Relaxed structures: In2Al2NAs3

One point defect at a time was put into In2Al2NAs3: As-on-N antisite; Al-on-As antisite (site 1 of 2); As vacancy (site 2 of 2). The perfect cell has 32 atoms. Its lattice was held, and the atoms relaxed.

A neutral As-on-N antisite in In2Al2NAs3 (Amm2), 32-atom cell, relaxed in r2SCAN (doubtful: the result may have an error that comes from the set-up or the analysis):
{"group": "Cmm2", "cell": {"a": 8.024, "b": 15.715, "c": 11.046}, "sites": [["Al", "4e", 0, 0.1016, 0.3915], ["Al", "4e", 0, 0.1484, 0.8961], ["Al", "4e", 0, 0.3557, 0.8912], ["Al", "4e", 0, 0.3693, 0.3655], ["As", "2a", 0, 0, 0.9794], ["As", "2b", 0, 0.5, 0.4897], ["As", "2b", 0, 0.5, 0.9775], ["As", "4e", 0, 0.2404, 0.4854], ["As", "8f", 0.24, 0.1281, 0.257], ["As", "8f", 0.2457, 0.1278, 0.7729], ["In", "4c", 0.25, 0.25, 0.0949], ["In", "4c", 0.25, 0.25, 0.6241], ["In", "4d", 0.2238, 0, 0.6211], ["In", "4d", 0.2477, 0.5, 0.1185], ["N", "2a", 0, 0, 0.488], ["N", "4e", 0, 0.2531, 0.9846]]}

A neutral As-on-N antisite in In2Al2NAs3 (Amm2), 32-atom cell, relaxed in PBEsol (doubtful: the result may have an error that comes from the set-up or the analysis):
{"group": "Cmm2", "cell": {"a": 8.001, "b": 15.774, "c": 10.928}, "sites": [["Al", "4e", 0, 0.1007, 0.3926], ["Al", "4e", 0, 0.1497, 0.8981], ["Al", "4e", 0, 0.3546, 0.8923], ["Al", "4e", 0, 0.3704, 0.365], ["As", "2a", 0, 0, 0.9743], ["As", "2b", 0, 0.5, 0.4912], ["As", "2b", 0, 0.5, 0.9727], ["As", "4e", 0, 0.2403, 0.483], ["As", "8f", 0.2388, 0.1275, 0.2563], ["As", "8f", 0.2453, 0.1281, 0.7734], ["In", "4c", 0.25, 0.25, 0.0954], ["In", "4c", 0.25, 0.25, 0.6234], ["In", "4d", 0.2229, 0, 0.6225], ["In", "4d", 0.2478, 0.5, 0.116], ["N", "2a", 0, 0, 0.491], ["N", "4e", 0, 0.2534, 0.9877]]}

A neutral Al-on-As antisite (site 1 of 2) in In2Al2NAs3 (Amm2), 32-atom cell, relaxed in r2SCAN:
32
Lattice="8.0244 0 0 -4.0122 -7.8575 0 0 0 -11.0459" pbc="T T T"
As 1.863 -0.048 -10.985
As 6.162 -0.048 -10.985
N 2.189 -3.962 -10.737
N 5.836 -3.962 -10.737
Al -2.125 -5.624 -9.815
Al 2.125 -5.624 -9.815
Al 2.078 -2.278 -9.814
Al 5.946 -2.278 -9.814
As 0 -5.929 -8.586
As 0 -1.907 -8.521
As 4.012 -1.82 -8.389
As 4.012 -5.98 -8.269
In 0 -3.927 -6.987
In 4.012 -3.843 -6.895
In 0 -7.695 -6.623
In 0 -0.105 -6.481
N -1.87 -7.7 -5.328
N 1.87 -7.7 -5.328
As 1.969 -3.811 -5.267
As 6.055 -3.811 -5.267
Al -1.991 -6.12 -4.278
Al 1.991 -6.12 -4.278
Al 2.083 -1.421 -4.321
Al 5.941 -1.421 -4.321
Al 0 -2.95 -3.564
As 4.012 -6.102 -2.896
As 0 -5.583 -2.888
As 4.012 -1.906 -2.857
In 0 -0.663 -1.727
In 0 -7.697 -1.278
In 4.012 -4.033 -1.064
In 0 -3.648 -0.71

A neutral Al-on-As antisite (site 1 of 2) in In2Al2NAs3 (Amm2), 32-atom cell, relaxed in PBEsol:
32
Lattice="8.0013 0 0 -4.0007 -7.8871 0 0 0 -10.9279" pbc="T T T"
As 1.793 -0.069 -10.888
As 6.208 -0.069 -10.888
N 2.189 -3.986 -10.644
N 5.812 -3.986 -10.644
Al -2.138 -5.649 -9.726
Al 2.138 -5.649 -9.726
Al 2.059 -2.303 -9.727
Al 5.942 -2.303 -9.727
As 0 -5.963 -8.521
As 0 -1.902 -8.418
As 4.001 -1.785 -8.321
As 4.001 -5.993 -8.138
In 0 -3.951 -6.913
In 4.001 -3.808 -6.821
In 0 -7.704 -6.54
In 0 -0.11 -6.382
N -1.871 -7.703 -5.284
N 1.871 -7.703 -5.284
As 1.958 -3.793 -5.166
As 6.044 -3.793 -5.166
Al -1.98 -6.128 -4.225
Al 1.98 -6.128 -4.225
Al 2.044 -1.367 -4.236
Al 5.958 -1.367 -4.236
Al 0 -3.067 -3.55
As 4.001 -6.114 -2.853
As 0 -5.654 -2.811
As 4.001 -1.928 -2.828
In 0 -0.723 -1.837
In 0 -7.77 -1.213
In 4.001 -4.048 -1.067
In 0 -3.678 -0.7

A neutral As vacancy (site 2 of 2) in In2Al2NAs3 (Amm2), 32-atom cell, relaxed in r2SCAN:
{"group": "Cmm2", "cell": {"a": 8.024, "b": 15.715, "c": 11.046}, "sites": [["Al", "4e", 0, 0.1011, 0.3823], ["Al", "4e", 0, 0.138, 0.9004], ["Al", "4e", 0, 0.3358, 0.8844], ["Al", "4e", 0, 0.3938, 0.3907], ["As", "2a", 0, 0, 0.0021], ["As", "4e", 0, 0.246, 0.485], ["As", "8f", 0.2443, 0.3805, 0.2583], ["As", "8f", 0.247, 0.3803, 0.7753], ["In", "4c", 0.25, 0.25, 0.1077], ["In", "4c", 0.25, 0.25, 0.6306], ["In", "4d", 0.1894, 0.5, 0.0975], ["In", "4d", 0.2464, 0.5, 0.5959], ["N", "2a", 0, 0, 0.4811], ["N", "2b", 0, 0.5, 0.4827], ["N", "4e", 0, 0.243, 0.9889]]}

A neutral As vacancy (site 2 of 2) in In2Al2NAs3 (Amm2), 32-atom cell, relaxed in PBEsol:
{"group": "Cmm2", "cell": {"a": 8.001, "b": 15.774, "c": 10.928}, "sites": [["Al", "4e", 0, 0.1001, 0.3821], ["Al", "4e", 0, 0.1401, 0.9011], ["Al", "4e", 0, 0.3383, 0.8894], ["Al", "4e", 0, 0.3947, 0.3916], ["As", "2a", 0, 0, 0.9979], ["As", "4e", 0, 0.2456, 0.482], ["As", "8f", 0.2439, 0.3824, 0.2566], ["As", "8f", 0.2472, 0.3803, 0.7754], ["In", "4c", 0.25, 0.25, 0.1096], ["In", "4c", 0.25, 0.25, 0.6303], ["In", "4d", 0.1875, 0.5, 0.0911], ["In", "4d", 0.2474, 0.5, 0.5967], ["N", "2a", 0, 0, 0.4837], ["N", "2b", 0, 0.5, 0.4855], ["N", "4e", 0, 0.2438, 0.9926]]}
